Tetragonal W2MoV3Si3 from first principles

This crystal was modelled from W2MoGe3Si3 (I4mm; itself made from WSi2 by substitution) by replacing Ge by V.

Method
The geometry is from r2SCAN (VASP, 520 eV cutoff) under symmetry constraints. Values from PBEsol (Quantum ESPRESSO) and the machine-learned potential PET-MAD-S 1.6 follow a separate relaxation.

Computing times, on virtual CPUs of a shared Intel Xeon server
Method | k-points | One run
r2SCAN (VASP) | 9×9×9 | not given
PBEsol (Quantum ESPRESSO) | 9×9×9 | 4.6 min on 8 CPUs
MS2 (VASP) | 9×9×9 | not given
PET-MAD-S 1.6 | n/a | under 1 s on 1 CPU
One run is the wall time to compute the 9-atom cell from scratch, at fixed geometry with those k-points, plus any analysis of its bands, orbitals and charges, which differs between methods.

The density of states is a broadened average over interpolated bands, and can be 20% or more from the value at the Fermi level itself.

Structure
data_W2MoV3Si3
_symmetry_space_group_name_H-M 'I4mm'
_symmetry_Int_Tables_number 107
_cell_length_a 3.17
_cell_length_b 3.17
_cell_length_c 24.857
_cell_angle_alpha 90
_cell_angle_beta 90
_cell_angle_gamma 90
loop_
_atom_site_label
_atom_site_fract_x
_atom_site_fract_y
_atom_site_fract_z
Si1 0 0 0.2234
Si2 0 0 0.7783
Si3 0 0 0.8874
V1 0 0 0.1139
V2 0 0 0.44
V3 0 0 0.5557
Mo1 0 0 0.6737
W1 0 0 0.9954
W2 0 0 0.3322

Properties
Method | Formation energy (eV/atom) | Volume per atom (Å³) | Bulk modulus (GPa) | Density of states at E_F (states/eV per atom)
r2SCAN | −0.197 | 13.88 | n/a | 0.52
PBEsol | −0.253 | 13.64 | n/a | 0.70
PET-MAD-S 1.6 | −0.219 | 13.86 | 200 | n/a

It has no band gap in r2SCAN, and the states at the Fermi level are mainly V d and W d.

Stability
At 0 K, PET-MAD-S 1.6 finds no imaginary vibration in a supercell of 36 atoms.